Relaxed structures: Y4TeSe2

The amount of P in Y4TeSe2 was varied, by putting it in place of one Se atom in cells of 28 and 14 atoms. In each cell the atoms and the lattice relaxed.

Y4TeSe2 (R-3m), relaxed in r2SCAN+D3(BJ)-ATM (our DFT code):
{"group": "R-3m", "cell": {"a": 4.04, "c": 40.224}, "sites": [["Se", "6c", 0, 0, 0.4231], ["Te", "3a", 0, 0, 0], ["Y", "6c", 0, 0, 0.1316], ["Y", "6c", 0, 0, 0.283]]}

Y4TeSe2 (R-3m), relaxed in LDA (CP2K):
{"group": "R-3m", "cell": {"a": 3.959, "c": 39.449}, "sites": [["Se", "6c", 0, 0, 0.4239], ["Te", "3a", 0, 0, 0], ["Y", "6c", 0, 0, 0.1316], ["Y", "6c", 0, 0, 0.2827]]}

P substituting for Se in Y4TeSe2 (R-3m), 12.5% P, relaxed in r2SCAN (our DFT code):
{"group": "R3m", "cell": {"a": 8.122, "c": 40.242}, "sites": [["P", "3a", 0, 0, 0.5772], ["Se", "3a", 0, 0, 0.4223], ["Se", "9b", 0.0013, 0.5007, 0.5772], ["Se", "9b", 0.1669, 0.3338, 0.7565], ["Te", "3a", 0, 0, 0.9989], ["Te", "9b", 0.0008, 0.5004, 0.0003], ["Y", "3a", 0, 0, 0.132], ["Y", "3a", 0, 0, 0.2827], ["Y", "3a", 0, 0, 0.7172], ["Y", "3a", 0, 0, 0.8684], ["Y", "9b", 0.0019, 0.501, 0.1313], ["Y", "9b", 0.0031, 0.5016, 0.7169], ["Y", "9b", 0.0131, 0.5066, 0.2819], ["Y", "9b", 0.172, 0.344, 0.203]]}

P substituting for Se in Y4TeSe2 (R-3m), 12.5% P, relaxed in PBEsol (our DFT code):
{"group": "R3m", "cell": {"a": 7.989, "c": 39.835}, "sites": [["P", "3a", 0, 0, 0.5768], ["Se", "3a", 0, 0, 0.423], ["Se", "9b", 0.0008, 0.5004, 0.5764], ["Se", "9b", 0.167, 0.3341, 0.7572], ["Te", "3a", 0, 0, 0.9989], ["Te", "9b", 0.0006, 0.5003, 0.0002], ["Y", "3a", 0, 0, 0.132], ["Y", "3a", 0, 0, 0.2827], ["Y", "3a", 0, 0, 0.7173], ["Y", "3a", 0, 0, 0.8685], ["Y", "9b", 0.0015, 0.5008, 0.1313], ["Y", "9b", 0.0028, 0.5014, 0.7169], ["Y", "9b", 0.011, 0.5055, 0.2819], ["Y", "9b", 0.1722, 0.3443, 0.203]]}

P substituting for Se in Y4TeSe2 (R-3m), 12.5% P, relaxed in r2SCAN+D3(BJ)-ATM (our DFT code):
{"group": "R3m", "cell": {"a": 8.081, "c": 40.109}, "sites": [["P", "3a", 0, 0, 0.0771], ["Se", "3a", 0, 0, 0.9224], ["Se", "9b", 0.0013, 0.5006, 0.0771], ["Se", "9b", 0.1669, 0.3338, 0.2566], ["Te", "3a", 0, 0, 0.4988], ["Te", "9b", 0.0008, 0.5004, 0.5003], ["Y", "3a", 0, 0, 0.2172], ["Y", "3a", 0, 0, 0.3683], ["Y", "3a", 0, 0, 0.6321], ["Y", "3a", 0, 0, 0.7827], ["Y", "9b", 0.0019, 0.5009, 0.6315], ["Y", "9b", 0.0032, 0.5016, 0.2168], ["Y", "9b", 0.0127, 0.5064, 0.7819], ["Y", "9b", 0.1718, 0.3437, 0.7029]]}

P substituting for Se in Y4TeSe2 (R-3m), 12.5% P, relaxed in LDA (CP2K):
{"group": "R3m", "cell": {"a": 7.91, "c": 39.391}, "sites": [["P", "3a", 0, 0, 0.0766], ["Se", "3a", 0, 0, 0.9233], ["Se", "9b", 0.0007, 0.5003, 0.0761], ["Se", "9b", 0.167, 0.3341, 0.2574], ["Te", "3a", 0, 0, 0.499], ["Te", "9b", 0.0005, 0.5002, 0.5002], ["Y", "3a", 0, 0, 0.2175], ["Y", "3a", 0, 0, 0.3683], ["Y", "3a", 0, 0, 0.6322], ["Y", "3a", 0, 0, 0.7825], ["Y", "9b", 0.0013, 0.5006, 0.6315], ["Y", "9b", 0.0026, 0.5013, 0.2171], ["Y", "9b", 0.0102, 0.5051, 0.7818], ["Y", "9b", 0.1719, 0.3438, 0.7027]]}

P substituting for Se in Y4TeSe2 (R-3m), 25% P, relaxed in r2SCAN (our DFT code):
14
Lattice="-2.0298 3.5157 0 2.0298 3.5157 0 0 -2.3438 -26.8125" pbc="T T T"
Y 0 2.344 -24.788
Se 0 0 -23.207
Y 0 4.688 -21.522
Y 0 2.344 -18.687
Se 0 0 -16.988
Y 0 4.688 -15.392
Te 0 2.344 -13.394
Y 0 0 -11.273
P 0 4.688 -9.817
Y 0 2.344 -8.252
Y 0 0 -5.274
Se 0 4.688 -3.625
Y 0 2.344 -2.053
Te 0 0 -0.011

P substituting for Se in Y4TeSe2 (R-3m), 25% P, relaxed in PBEsol (our DFT code):
14
Lattice="-1.9961 3.4574 0 1.9961 3.4574 0 0 -2.3049 -26.56" pbc="T T T"
Y 0 2.305 -24.548
Se 0 0 -22.958
Y 0 4.61 -21.318
Y 0 2.305 -18.505
Se 0 0 -16.852
Y 0 4.61 -15.25
Te 0 2.305 -13.265
Y 0 0 -11.182
P 0 4.61 -9.713
Y 0 2.305 -8.176
Y 0 0 -5.229
Se 0 4.61 -3.612
Y 0 2.305 -2.027
Te 0 0 -0.005

P substituting for Se in Y4TeSe2 (R-3m), 25% P, relaxed in r2SCAN+D3(BJ)-ATM (our DFT code):
14
Lattice="-2.0197 3.4983 0 2.0197 3.4983 0 0 -2.3322 -26.7253" pbc="T T T"
Y 0 2.332 -24.71
Se 0 0 -23.128
Y 0 4.664 -21.446
Y 0 2.332 -18.631
Se 0 0 -16.935
Y 0 4.664 -15.34
Te 0 2.332 -13.349
Y 0 0 -11.239
P 0 4.664 -9.783
Y 0 2.332 -8.218
Y 0 0 -5.265
Se 0 4.664 -3.617
Y 0 2.332 -2.043
Te 0 0 -0.011

P substituting for Se in Y4TeSe2 (R-3m), 25% P, relaxed in LDA (CP2K):
14
Lattice="-1.9767 3.4238 0 1.9767 3.4238 0 0 -2.2825 -26.2647" pbc="T T T"
Y 0 2.283 -24.268
Se 0 0 -22.691
Y 0 4.565 -21.072
Y 0 2.283 -18.31
Se 0 0 -16.677
Y 0 4.565 -15.089
Te 0 2.283 -13.119
Y 0 0 -11.056
P 0 4.565 -9.596
Y 0 2.283 -8.068
Y 0 0 -5.18
Se 0 4.565 -3.581
Y 0 2.283 -2.008
Te 0 0 -0.004
